Relaxed structures: NdBi2O4I

In NdBi2O4I, a fraction x of the Bi atoms was replaced by Sb. Every composition used one cell of 16 atoms with 4 of these sites, and the atoms and the lattice relaxed.

NdBi2O4I (P4/mmm), spin-polarized, relaxed in PBEsol (VASP):
{"group": "P4/mmm", "cell": {"a": 3.946, "c": 9.498}, "sites": [["Bi", "2h", 0.5, 0.5, 0.2638], ["I", "1b", 0, 0, 0.5], ["Nd", "1a", 0, 0, 0], ["O", "4i", 0, 0.5, 0.1498]]}

NdSb2O4I (P4/mmm), spin-polarized, relaxed in PBEsol (VASP):
{"group": "P4/mmm", "cell": {"a": 3.85, "c": 9.341}, "sites": [["I", "1b", 0, 0, 0.5], ["Nd", "1a", 0, 0, 0], ["O", "4i", 0, 0.5, 0.1559], ["Sb", "2h", 0.5, 0.5, 0.2648]]}
